Tetragonal Ca2CoO3Br from first principles

This crystal was modelled from Ca2FeO3Br (P4/nmm) by replacing Fe by Co.

Method
The geometry is from r2SCAN+D3(BJ) (500 eV cutoff) under symmetry constraints. Values from the hybrid HSE06+D3(BJ) and rVV10 follow a separate relaxation.

Computing times, on virtual CPUs of a shared AMD EPYC server
Method | k-points | One run
r2SCAN+D3(BJ) | 8×8×2 | 68 s on 1 CPU
rVV10 | 8×8×2 | 42 s on 1 CPU
r2SCAN | 8×8×2 | 42 s on 1 CPU
HISS | 5×5×1 | 56 s on 1 CPU
HSE06+D3(BJ) | 8×8×2 | 49 s on 4 CPUs
One run is the wall time to compute the 14-atom cell from scratch, at fixed geometry with those k-points, plus any analysis of its bands, orbitals and charges, which differs between methods.

The properties listed below are for a state with no moment on Co. The formation energy's elemental references include the Br2 molecule. HSE06+D3(BJ): In tests on layered crystals, this functional made a layer's own lattice about 1% too small, and put the layers about 3% too close.

Structure
The crystal is tetragonal (P4/nmm). Its primitive cell in POSCAR format:
Ca2CoO3Br
1.0
3.7168 0 0
0 3.7168 0
0 0 14.6719
O Ca Co Br
6 4 2 2
Direct
0.5 0 0.9346
0 0.5 0.0654
0 0 0.2078
0.5 0.5 0.7922
0.5 0.5 0.2078
0 0 0.7922
0.5 0 0.087
0 0.5 0.913
0.5 0 0.3077
0 0.5 0.6923
0.5 0 0.8113
0 0.5 0.1887
0.5 0 0.5972
0 0.5 0.4028

Stability
At 0 K, rVV10 finds no imaginary vibration at the zone centre.

Properties
Property | r2SCAN+D3(BJ) | HSE06+D3(BJ) | rVV10
Band gap (eV) | 0.78 | 2.82 | 0.10
Formation energy (eV/atom) | −2.398 | −2.357 | −2.282
Volume per atom (Å³) | 14.48 | 14.01 | 15.02
Bulk modulus (GPa) | 61 | n/a | 59
Harmonic-mean electron mass (m_e) | 0.472 | 0.591 | n/a

In r2SCAN+D3(BJ) the gap is indirect; the valence edge is mainly Co d; the conduction edge is mainly Co d. The hybrid HISS in a DFT program disagrees on the band gap, giving 3.74 eV. PBEsol+DMFT in the program w2dynamics has no result, as its moments came out too far above those with which the cell was relaxed.